Computed properties of Sc6AlIn3N10 (Pm)

This crystal was derived from Sc3In2N5 (R-3m; itself made from ScN by substitution) by replacing 25% of the In by Al in an ordered pattern.

PBEsol: plane-wave DFT (VASP), gave the structure
PET-MAD-S 1.6: machine-learned potential, relaxed for itself

Computing times, on virtual CPUs of a shared server
Method | k-points | One run
PBEsol (VASP) | 7×4×2 | 4.6 min on 2 CPUs
PET-MAD-S 1.6 | n/a | under 1 s on 1 CPU
One run is the wall time to compute the 20-atom cell from scratch, at fixed geometry with those k-points, plus any analysis of its bands, orbitals and charges, which differs between methods.

The crystal is monoclinic (Pm). Its primitive cell in POSCAR format:
Sc6AlIn3N10
1.0
0 1.5978 -2.7675
-0.0072 -4.7951 -2.7684
-12.8162 1.5839 0.9145
N Sc Al In
10 6 1 3
Direct
0 0.8202 0.3973
0.5 0.2841 0.3936
0 0.2012 0.593
0.5 0.6954 0.5899
0.5 0.1024 0.8067
0 0.6019 0.8058
0 0.9967 0.0024
0.5 0.5035 0.005
0.5 0.9155 0.205
0 0.3795 0.2012
0.5 0.0007 0.4946
0 0.4961 0.4946
0 0.3003 0.9029
0.5 0.8011 0.9029
0 0.703 0.1042
0.5 0.1987 0.1045
0 0.0994 0.2992
0.5 0.5997 0.2992
0 0.9 0.6986
0.5 0.4006 0.6994

Sc has 6 N at 2.17 to 2.33 Å; Al has 6 N at 2.13 to 2.18 Å; In has 6 N at 2.27 to 2.32 Å.

At 0 K, PET-MAD-S 1.6 finds no imaginary vibration in a supercell of 40 atoms. Its PBEsol energy of mixing from Sc3In2N5 and Sc3Al2N5 in the R-3m structure is +23 meV/atom.

Property | PBEsol | PET-MAD-S 1.6
Band gap (eV) | 1.07 | n/a
Formation energy (eV/atom) | −1.286 | −1.425
Volume per atom (Å³) | 11.34 | 11.37
Bulk modulus (GPa) | n/a | 200
Harmonic-mean hole mass (m_e) | 0.57 | n/a

In PBEsol the gap is nearly direct in this ordered cell; the valence edge is mainly N p; the conduction edge is mainly Sc d.